Tetragonal BeCdZn2S4 from first principles

BeCdZn2S4 was derived from MgHgZn2S4 (I-42m) by replacing Mg by Be, then replacing Hg by Cd.

HSE06: hybrid DFT (our DFT code), gave the structure
r2SCAN: meta-GGA DFT (our DFT code), relaxed for itself
B3LYP+SOC: hybrid DFT (our DFT code), relaxed for itself

Computing times, on virtual CPUs of a shared AMD EPYC server
Method | k-points | One run
HSE06 (our DFT code) | 6×6×6 | 61 s on 4 CPUs
r2SCAN (our DFT code) | 6×6×6 | 52 s on 1 CPU
GLLB-SC (GPAW) | 6×6×6 | not given
B3LYP+SOC (our DFT code) | 3×3×3 | 3.8 min on 2 CPUs
One run is the wall time to compute the 8-atom cell from scratch, at fixed geometry with those k-points, plus any analysis of its bands, orbitals and charges, which differs between methods. Semilocal runs correct the energies, forces and stresses of B3LYP+SOC (our DFT code) for a coarse k-mesh, and a single run's time leaves them out.

The formation energy's elemental references include the S8 molecule. B3LYP is a global hybrid with parameters that were fitted to molecules.

The crystal is tetragonal (I-42m). Its primitive cell in JSON:
{"lattice_angstrom": [[-2.7221, 2.7221, 5.26], [2.7221, -2.7221, 5.26], [2.7221, 2.7221, -5.26]], "species": ["Be", "S", "S", "S", "S", "Zn", "Zn", "Cd"], "fractional": [[0.0, 0.0, 0.0], [0.9048, 0.3414, 0.0], [0.6586, 0.6586, 0.5634], [0.3414, 0.9048, 0.0], [0.0952, 0.0952, 0.4366], [0.25, 0.75, 0.5], [0.75, 0.25, 0.5], [0.5, 0.5, 0.0]]}

Be has 4 S at 2.12 Å; Zn has 4 S at 2.35 Å; Cd has 4 S at 2.53 Å.

Property | Method and value
Band gap (eV) | HSE06 gives 3.45, r2SCAN gives 2.87, B3LYP+SOC gives 3.58
Formation energy (eV/atom) | HSE06 gives −0.962, r2SCAN gives −0.997
Volume per atom (Å³) | HSE06 gives 19.49, r2SCAN gives 19.32, B3LYP+SOC gives 20.23
Bulk modulus (GPa) | B3LYP+SOC gives 70
Harmonic-mean electron mass (m_e) | r2SCAN gives 0.230
Harmonic-mean hole mass (m_e) | r2SCAN gives 0.55

In HSE06 the gap is direct. AK13 in the program VASP disagrees on the harmonic-mean hole mass, giving 0.82 m_e.

At 0 K, HSE06 finds no imaginary vibration at the zone centre.